Crystal record: K2Ba2AsP (P-4m2)

This crystal was built from KBaP (F-43m) by replacing 50% of the P by As in an ordered pattern.

Structure relaxed by r2SCAN in our DFT code. Also run on that structure: the hybrid HSE06 (our DFT code) and the hybrid HSEsol+SOC (our DFT code). Relaxed separately: PBEsol (our DFT code).

Computing times, on virtual CPUs of a shared AMD EPYC server
Method | k-points | One run
r2SCAN (our DFT code) | 5×5×3 | 31 s on 1 CPU
PBEsol (our DFT code) | 5×5×3 | 21 s on 1 CPU
r2SCAN+D3(BJ) (GPAW) | 5×5×3 | not given
TASK (VASP) | 5×5×3 | not given
HSE06 (our DFT code) | 3×3×2 | 49 s on 1 CPU
HSEsol+SOC (our DFT code) | 3×3×2 | 2.7 min on 2 CPUs
One run is the wall time to compute the 6-atom cell from scratch, at fixed geometry with those k-points, plus any analysis of its bands, orbitals and charges, which differs between methods.

The formation energy's elemental references include orthorhombic P. HSEsol is HSE06's screened hybrid on PBEsol in place of PBE.

data_K2Ba2AsP
_symmetry_space_group_name_H-M 'P-4m2'
_symmetry_Int_Tables_number 115
_cell_length_a 5.459
_cell_length_b 5.459
_cell_length_c 7.724
_cell_angle_alpha 90
_cell_angle_beta 90
_cell_angle_gamma 90
loop_
_atom_site_label
_atom_site_fract_x
_atom_site_fract_y
_atom_site_fract_z
As1 0.5 0.5 0
P1 0 0 0.5
K1 0 0.5 0.2509
Ba1 0.5 0 0.256

Band gap (eV): r2SCAN gives 1.35, HSE06 gives 1.63, PBEsol gives 0.96, HSEsol+SOC gives 1.50
Formation energy (eV/atom): r2SCAN gives −0.926, PBEsol gives −0.728
Volume per atom (Å³): r2SCAN gives 38.37, PBEsol gives 36.88
Mean static permittivity: r2SCAN gives 9.8
Bulk modulus (GPa): PBEsol gives 25
Harmonic-mean electron mass (m_e): r2SCAN gives 0.290, PBEsol gives 0.255
Mean electronic permittivity: r2SCAN gives 5.50
Shear modulus (GPa): PBEsol gives 12
Debye temperature from elasticity (K): PBEsol gives 186

In r2SCAN the gap is nearly direct; the valence edge is mainly P p. TASK in the program VASP disagrees on the band gap, giving 2.48 eV. The cohesive energies that follow leave out zero-point motion and spin-orbit coupling. Auxiliary-field quantum Monte Carlo (AFQMC, in our DFT code with VASP) gives a cohesive energy of 2.85 ± 0.08 eV/atom at the r2SCAN geometry, while PBEsol gives 2.96, r2SCAN gives 2.94, Hartree-Fock gives 1.57 and the RPA on Hartree-Fock's orbitals gives 2.60.

At 0 K, r2SCAN finds no imaginary vibration at the zone centre.